Relaxed structures: Nb5Se4

In Nb5Se4, one Nb atom in 15 (7-fold site) was replaced by Li or Ga. All runs used one cell of 27 atoms, in which the atoms and the lattice relaxed.

Li substituting for Nb (7-fold site) in Nb5Se4 (I4/m), 1 in 15, relaxed in r2SCAN:
27
Lattice="-4.9644 4.9073 5.2421 4.9918 4.9349 -5.2421 -4.9918 -4.9349 -5.2421" pbc="T T T"
Se -2.834 -0.531 -6.989
Se -0.551 2.762 -6.989
Nb -1.925 1.246 -5.227
Se -4.414 2.194 -5.228
Se 2.314 4.315 -5.23
Nb 1.197 1.859 -5.136
Nb -3.794 -3.076 -3.601
Se -2.678 -0.62 -3.506
Se -0.598 2.804 -3.482
Nb -3.053 3.67 -3.492
Nb 3.067 6.18 -3.509
Nb -6.21 2.987 -3.38
Nb -8.022 -1.306 -1.747
Nb -1.92 1.236 -1.747
Nb 1.249 1.923 -1.747
Se -4.356 2.081 -1.747
Nb -4.951 4.917 -1.747
Se -2.236 5.588 -1.747
Li -1.241 7.875 -1.747
Nb -6.21 2.987 -0.115
Nb -9.948 -0.023 -0.005
Se -7.156 0.545 -0.017
Se -0.598 2.804 -0.013
Nb -3.054 3.67 -0.003
Se -4.414 2.194 1.733
Nb -4.956 4.912 1.752
Se -2.164 5.48 1.765

Li substituting for Nb (7-fold site) in Nb5Se4 (I4/m), 1 in 15, relaxed in PBEsol:
27
Lattice="-4.9148 4.8782 5.1631 4.9306 4.8941 -5.1631 -4.9306 -4.8941 -5.1631" pbc="T T T"
Se -2.811 -0.521 -6.884
Se -0.54 2.746 -6.884
Se -4.382 2.175 -5.155
Se 2.258 4.301 -5.154
Nb -1.916 1.24 -5.149
Nb 1.206 1.857 -5.079
Nb -3.724 -3.037 -3.526
Se -2.673 -0.593 -3.451
Nb 3.015 6.134 -3.456
Se -0.574 2.788 -3.436
Nb -3.012 3.639 -3.443
Nb -6.155 2.968 -3.349
Nb -7.928 -1.279 -1.721
Nb -1.906 1.236 -1.721
Nb 1.235 1.912 -1.721
Se -4.325 2.072 -1.721
Nb -4.897 4.887 -1.721
Se -2.179 5.516 -1.721
Li -1.27 7.833 -1.721
Nb -6.155 2.968 -0.093
Se -7.064 0.542 -0.015
Se -0.574 2.788 -0.006
Nb -3.012 3.639 0.001
Se -4.382 2.175 1.713
Nb -4.911 4.877 1.728
Se -2.134 5.436 1.736
Nb -4.911 4.877 5.156

Li substituting for Nb (7-fold site) in Nb5Se4 (I4/m), 1 in 15, relaxed in r2SCAN+D3(BJ)-ATM:
27
Lattice="-4.9409 4.8894 5.2175 4.9643 4.9129 -5.2175 -4.9643 -4.9129 -5.2175" pbc="T T T"
Se -2.831 -0.52 -6.957
Se -0.539 2.761 -6.957
Nb -1.919 1.246 -5.203
Se -4.405 2.177 -5.206
Se 2.287 4.304 -5.209
Nb 1.202 1.855 -5.115
Nb -3.762 -3.058 -3.581
Se -2.677 -0.609 -3.487
Se -0.585 2.801 -3.467
Nb -3.037 3.651 -3.474
Nb 3.045 6.159 -3.493
Nb -6.189 2.975 -3.367
Nb -7.98 -1.303 -1.739
Nb -1.913 1.236 -1.739
Nb 1.248 1.916 -1.739
Se -4.345 2.065 -1.739
Nb -4.927 4.9 -1.739
Se -2.205 5.56 -1.739
Li -1.245 7.85 -1.739
Nb -6.189 2.975 -0.111
Nb -9.898 -0.02 -0.005
Se -7.109 0.536 -0.016
Se -0.585 2.801 -0.011
Nb -3.037 3.651 -0.004
Se -4.405 2.177 1.728
Nb -4.934 4.893 1.744
Se -2.144 5.449 1.755

Li substituting for Nb (7-fold site) in Nb5Se4 (I4/m), 1 in 15, relaxed in HSE06:
27
Lattice="-4.9292 4.8913 5.1924 4.951 4.9133 -5.1924 -4.951 -4.9133 -5.1924" pbc="T T T"
Se -2.813 -0.529 -6.923
Se -0.547 2.741 -6.923
Nb -4.942 -4.905 -5.195
Nb -1.923 1.242 -5.177
Se -4.383 2.192 -5.177
Se 2.286 4.308 -5.18
Nb 1.201 1.857 -5.093
Nb -3.75 -3.057 -3.561
Se -2.665 -0.606 -3.474
Nb 0.009 0.008 -3.459
Se -0.59 2.787 -3.455
Nb -3.018 3.653 -3.466
Nb 3.028 6.155 -3.477
Nb -6.174 2.97 -3.354
Nb -7.951 -1.303 -1.731
Nb -1.92 1.237 -1.731
Nb 1.241 1.921 -1.731
Se -4.329 2.084 -1.731
Nb -4.911 4.898 -1.731
Se -2.212 5.563 -1.731
Li -1.25 7.856 -1.731
Nb -6.174 2.97 -0.108
Se -7.101 0.543 -0.016
Se -0.59 2.787 -0.007
Nb -3.018 3.653 0.004
Se -4.383 2.192 1.715
Se -2.15 5.456 1.747

Li substituting for Nb (7-fold site) in Nb5Se4 (I4/m), 1 in 15, relaxed in HISS:
27
Lattice="-4.9185 4.8741 5.185 4.9435 4.8992 -5.185 -4.9435 -4.8992 -5.185" pbc="T T T"
Se -2.806 -0.525 -6.913
Se -0.538 2.732 -6.913
Nb -4.934 -4.887 -5.184
Nb -1.92 1.249 -5.173
Se -4.377 2.183 -5.17
Se 2.287 4.297 -5.171
Nb 1.203 1.849 -5.076
Nb -3.741 -3.05 -3.566
Se -2.657 -0.602 -3.471
Nb 0.009 0.012 -3.457
Nb -3.009 3.637 -3.463
Nb 3.023 6.148 -3.469
Se -0.587 2.78 -3.449
Nb -6.17 2.952 -3.345
Nb -7.932 -1.315 -1.728
Nb -1.92 1.244 -1.728
Nb 1.247 1.918 -1.728
Se -4.325 2.077 -1.728
Nb -4.903 4.878 -1.728
Se -2.214 5.549 -1.728
Li -1.241 7.826 -1.728
Nb -6.17 2.952 -0.112
Se -7.088 0.531 -0.019
Se -0.587 2.78 -0.008
Nb -3.009 3.637 0.006
Se -4.377 2.183 1.713
Se -2.145 5.43 1.747

Ga substituting for Nb (7-fold site) in Nb5Se4 (I4/m), 1 in 15, relaxed in r2SCAN:
27
Lattice="-4.9318 5.0513 5.2288 4.8719 4.9909 -5.2288 -4.8719 -4.9909 -5.2288" pbc="T T T"
Se -2.792 -0.547 -6.972
Se -0.498 2.847 -6.972
Nb -1.881 1.302 -5.275
Nb 1.256 1.882 -5.196
Se -4.357 2.273 -5.248
Se 2.071 4.516 -5.104
Se -2.801 -0.475 -3.611
Nb -3.616 -3.109 -3.519
Se -0.572 2.799 -3.497
Nb -3.001 3.734 -3.538
Nb -6.176 3.114 -3.399
Nb 2.991 6.293 -3.439
Nb -7.81 -1.26 -1.743
Nb -1.922 1.293 -1.743
Nb 1.237 1.925 -1.743
Se -4.316 2.222 -1.743
Nb -4.889 5.047 -1.743
Se -2.15 5.477 -1.743
Ga -1.559 8.265 -1.743
Nb -6.176 3.114 -0.087
Se -7.025 0.616 -0.015
Se -0.572 2.799 0.011
Nb -0.081 10.006 -0.005
Nb -3.001 3.734 0.052
Nb -4.953 5.015 1.748
Se -4.357 2.273 1.762
Se -2.153 5.607 1.758

Ga substituting for Nb (7-fold site) in Nb5Se4 (I4/m), 1 in 15, relaxed in PBEsol:
27
Lattice="-4.8927 5.0041 5.1531 4.8277 4.9387 -5.1531 -4.8277 -4.9387 -5.1531" pbc="T T T"
Se -2.77 -0.539 -6.871
Se -0.493 2.827 -6.871
Nb -1.874 1.29 -5.196
Se -4.328 2.236 -5.173
Nb 1.253 1.877 -5.125
Se 2.034 4.477 -5.033
Se -2.794 -0.462 -3.555
Nb -3.575 -3.062 -3.463
Nb -2.973 3.697 -3.478
Se -0.558 2.782 -3.447
Nb -6.123 3.082 -3.365
Nb 2.953 6.229 -3.393
Nb -7.744 -1.232 -1.718
Nb -1.918 1.28 -1.718
Nb 1.222 1.911 -1.718
Se -4.296 2.188 -1.718
Nb -4.842 5.001 -1.718
Se -2.109 5.434 -1.718
Ga -1.544 8.159 -1.718
Nb -6.123 3.082 -0.071
Se -6.96 0.611 -0.013
Se -0.558 2.782 0.011
Nb -2.973 3.697 0.043
Nb -0.09 9.902 -0.011
Se -4.328 2.236 1.738
Nb -4.918 4.963 1.729
Se -2.132 5.55 1.731

Ga substituting for Nb (7-fold site) in Nb5Se4 (I4/m), 1 in 15, relaxed in r2SCAN+D3(BJ)-ATM:
27
Lattice="-4.9092 5.0324 5.204 4.8445 4.9672 -5.204 -4.8445 -4.9672 -5.204" pbc="T T T"
Se -2.787 -0.538 -6.939
Se -0.492 2.843 -6.939
Nb -1.877 1.3 -5.249
Nb 1.259 1.879 -5.177
Se -4.346 2.254 -5.225
Se 2.042 4.501 -5.083
Se -2.802 -0.466 -3.591
Nb -3.585 -3.088 -3.496
Se -0.562 2.792 -3.481
Nb -2.984 3.716 -3.519
Nb -6.15 3.103 -3.386
Nb 2.968 6.268 -3.424
Nb -7.771 -1.253 -1.735
Nb -1.918 1.289 -1.735
Nb 1.233 1.919 -1.735
Se -4.303 2.207 -1.735
Nb -4.863 5.031 -1.735
Se -2.117 5.452 -1.735
Ga -1.559 8.232 -1.735
Nb -6.15 3.103 -0.084
Se -6.981 0.611 -0.014
Se -0.562 2.792 0.012
Nb -2.984 3.716 0.05
Nb -0.087 9.963 -0.006
Nb -4.931 4.995 1.74
Se -2.136 5.578 1.749
Se -4.346 2.254 1.756

Ga substituting for Nb (7-fold site) in Nb5Se4 (I4/m), 1 in 15, relaxed in HSE06:
27
Lattice="-4.9127 5.0196 5.178 4.8461 4.9527 -5.178 -4.8461 -4.9527 -5.178" pbc="T T T"
Se -2.767 -0.543 -6.904
Se -0.499 2.823 -6.904
Nb -1.881 1.293 -5.219
Se -4.332 2.253 -5.191
Nb 1.25 1.879 -5.141
Se 2.054 4.486 -5.057
Se -2.792 -0.467 -3.573
Nb -3.596 -3.073 -3.489
Se -0.57 2.785 -3.463
Nb -2.977 3.707 -3.507
Nb -6.153 3.085 -3.376
Nb 2.965 6.245 -3.411
Nb -7.766 -1.248 -1.726
Nb -1.929 1.291 -1.726
Nb 1.225 1.92 -1.726
Se -4.303 2.217 -1.726
Nb -4.865 5.016 -1.726
Se -2.145 5.453 -1.726
Ga -1.547 8.191 -1.726
Nb -6.153 3.085 -0.076
Se -6.999 0.616 -0.015
Se -0.57 2.785 0.011
Nb -0.092 9.937 -0.005
Nb -2.977 3.707 0.055
Se -4.332 2.253 1.739
Nb -4.938 4.985 1.731
Se -2.153 5.568 1.741

Ga substituting for Nb (7-fold site) in Nb5Se4 (I4/m), 1 in 15, relaxed in HISS:
27
Lattice="-4.9019 5.005 5.1676 4.8346 4.9376 -5.1676 -4.8346 -4.9376 -5.1676" pbc="T T T"
Se -2.758 -0.537 -6.89
Se -0.491 2.807 -6.89
Nb -1.88 1.299 -5.205
Se -4.327 2.249 -5.181
Nb 1.256 1.878 -5.124
Se 2.043 4.474 -5.043
Se -2.792 -0.464 -3.57
Nb -3.579 -3.059 -3.488
Se -0.565 2.775 -3.453
Nb -2.964 3.686 -3.501
Nb -6.15 3.071 -3.369
Nb 2.954 6.236 -3.407
Nb -7.743 -1.258 -1.723
Nb -1.93 1.29 -1.723
Nb 1.235 1.914 -1.723
Se -4.296 2.214 -1.723
Nb -4.856 5.003 -1.723
Se -2.142 5.433 -1.723
Ga -1.562 8.19 -1.723
Nb -6.15 3.071 -0.076
Se -6.98 0.606 -0.015
Se -0.565 2.775 0.008
Nb -0.09 9.91 -0.003
Nb -2.964 3.686 0.056
Se -4.327 2.249 1.736
Nb -4.925 4.973 1.725
Se -2.146 5.543 1.737
